Monoclinic CdZn5STe5 from first principles

CdZn5STe5 was built from CdZn5SSe5 (Cm; itself made from ZnSe by substitution) by replacing Se by Te.

We optimised the atoms and lattice with plane-wave HSE06 in our DFT code, keeping the symmetry. For comparison we relaxed it with r2SCAN (our DFT code) and the machine-learned potential PET-OMAD-S.

Computing times, on virtual CPUs of a shared AMD EPYC server
Method | k-points | One run
HSE06 (our DFT code) | 4×4×2 | 2.1 min on 2 CPUs
r2SCAN (our DFT code) | 6×6×3 | 3.5 min on 1 CPU
TASK (VASP) | 6×6×3 | not given
LAK (VASP) | 6×6×3 | not given
DSH (our DFT code) | 4×4×2 | 2.2 min on 2 CPUs
PET-OMAD-S | n/a | under 1 s on 1 CPU
One run is the wall time to compute the 12-atom cell from scratch, at fixed geometry with those k-points, plus any analysis of its bands, orbitals and charges, which differs between methods. One run of DSH (our DFT code) leaves out the run for its permittivity. Semilocal runs correct the energies, forces and stresses of HSE06 (our DFT code) for a coarse k-mesh, and a single run's time leaves them out.

Spin-orbit coupling is left out of the properties listed below, though the crystal holds Te. The formation energy's elemental references include the S8 molecule. The HSE06 k-mesh is coarse, which can put its gap about 0.05 eV off.

data_CdZn5STe5
_symmetry_space_group_name_H-M 'Cm'
_symmetry_Int_Tables_number 8
_cell_length_a 16.017
_cell_length_b 4.3
_cell_length_c 10.265
_cell_angle_alpha 90
_cell_angle_beta 105.82
_cell_angle_gamma 90
loop_
_atom_site_label
_atom_site_fract_x
_atom_site_fract_y
_atom_site_fract_z
S1 0.6511 0 0.6817
Zn1 0.1131 0 0.2178
Zn2 0.7669 0 0.5745
Zn3 0.07 0 0.623
Zn4 0.4462 0 0.8861
Zn5 0.716 0 0.9178
Te1 0.9977 0 0.358
Te2 0.2564 0 0.4194
Te3 0.9337 0 0.7319
Te4 0.3141 0 0.9955
Te5 0.6004 0 0.0638
Cd1 0.3843 0 0.2805

Band gap (eV): HSE06 gives 1.69, r2SCAN gives 1.27
Formation energy (eV/atom): HSE06 gives −0.633, r2SCAN gives −0.592, PET-OMAD-S gives −0.432
Volume per atom (Å³): HSE06 gives 28.34, r2SCAN gives 27.97, PET-OMAD-S gives 27.36
Bulk modulus (GPa): PET-OMAD-S gives 50

In HSE06 the gap is direct. Local-orbital rev-vdW-DF2 in the program CP2K disagrees on the band gap, giving 0.59 eV. PBEsol in our DFT code disagrees on the band gap, giving 0.78 eV.

At 0 K, HSE06 finds no imaginary vibration at the zone centre.